Relaxed structures: PuGa6

In PuGa6, one Ga atom in 24 (5-fold site) was replaced by Al, Cd or Pb. All runs used one cell of 28 atoms, in which the atoms and the lattice relaxed.

Al substituting for Ga (5-fold site) in PuGa6 (P4/nbm), 1 in 24, spin-polarized, not the ground state, relaxed in PBEsol:
{"group": "I4", "cell": {"a": 8.269, "c": 15.203}, "sites": [["Al", "2a", 0, 0, 0.0799], ["Ga", "2a", 0, 0, 0.42], ["Ga", "2a", 0, 0, 0.5792], ["Ga", "2a", 0, 0, 0.9202], ["Ga", "4b", 0, 0.5, 0.079], ["Ga", "4b", 0, 0.5, 0.4202], ["Ga", "8c", 0.0601, 0.7494, 0.6752], ["Ga", "8c", 0.0625, 0.7489, 0.1757], ["Ga", "8c", 0.0665, 0.2507, 0.3248], ["Ga", "8c", 0.0673, 0.2496, 0.8247], ["Pu", "8c", 0.2493, 0.7507, 0.5003]]}

Al substituting for Ga (5-fold site) in PuGa6 (P4/nbm), 1 in 24, spin-polarized, not the ground state, relaxed in r2SCAN:
{"group": "I4", "cell": {"a": 8.425, "c": 15.302}, "sites": [["Al", "2a", 0, 0, 0.076], ["Ga", "2a", 0, 0, 0.4182], ["Ga", "2a", 0, 0, 0.5773], ["Ga", "2a", 0, 0, 0.9167], ["Ga", "4b", 0, 0.5, 0.078], ["Ga", "4b", 0, 0.5, 0.4179], ["Ga", "8c", 0.0006, 0.7512, 0.1725], ["Ga", "8c", 0.0011, 0.7503, 0.6728], ["Ga", "8c", 0.0729, 0.2508, 0.3284], ["Ga", "8c", 0.0755, 0.2497, 0.828], ["Pu", "8c", 0.2499, 0.7499, 0.0032]]}

Cd substituting for Ga (5-fold site) in PuGa6 (P4/nbm), 1 in 24, spin-polarized, not the ground state, relaxed in PBEsol:
{"group": "I4", "cell": {"a": 8.298, "c": 15.272}, "sites": [["Cd", "2a", 0, 0, 0.0854], ["Ga", "2a", 0, 0, 0.4206], ["Ga", "2a", 0, 0, 0.5802], ["Ga", "2a", 0, 0, 0.92], ["Ga", "4b", 0, 0.5, 0.0796], ["Ga", "4b", 0, 0.5, 0.4213], ["Ga", "8c", 0.0543, 0.2499, 0.824], ["Ga", "8c", 0.0546, 0.2511, 0.3242], ["Ga", "8c", 0.0707, 0.7484, 0.6739], ["Ga", "8c", 0.0832, 0.7417, 0.1783], ["Pu", "8c", 0.2467, 0.2474, 0.4976]]}

Pb substituting for Ga (5-fold site) in PuGa6 (P4/nbm), 1 in 24, spin-polarized, not the ground state, relaxed in PBEsol:
{"group": "I4", "cell": {"a": 8.378, "c": 15.22}, "sites": [["Ga", "2a", 0, 0, 0.42], ["Ga", "2a", 0, 0, 0.5803], ["Ga", "2a", 0, 0, 0.9153], ["Ga", "4b", 0, 0.5, 0.0795], ["Ga", "4b", 0, 0.5, 0.4209], ["Ga", "8c", 0.0435, 0.2522, 0.8242], ["Ga", "8c", 0.0512, 0.2497, 0.3238], ["Ga", "8c", 0.0781, 0.7489, 0.6722], ["Ga", "8c", 0.0976, 0.7266, 0.182], ["Pb", "2a", 0, 0, 0.0895], ["Pu", "8c", 0.2453, 0.248, 0.4962]]}

Pb substituting for Ga (5-fold site) in PuGa6 (P4/nbm), 1 in 24, spin-polarized, not the ground state, relaxed in r2SCAN:
{"group": "I4", "cell": {"a": 8.547, "c": 15.283}, "sites": [["Ga", "2a", 0, 0, 0.4218], ["Ga", "2a", 0, 0, 0.5828], ["Ga", "2a", 0, 0, 0.9135], ["Ga", "4b", 0, 0.5, 0.0825], ["Ga", "4b", 0, 0.5, 0.4228], ["Ga", "8c", 0.0005, 0.7455, 0.8251], ["Ga", "8c", 0.0112, 0.2501, 0.327], ["Ga", "8c", 0.0788, 0.7491, 0.6687], ["Ga", "8c", 0.1063, 0.7261, 0.18], ["Pb", "2a", 0, 0, 0.0912], ["Pu", "8c", 0.2456, 0.2489, 0.4942]]}
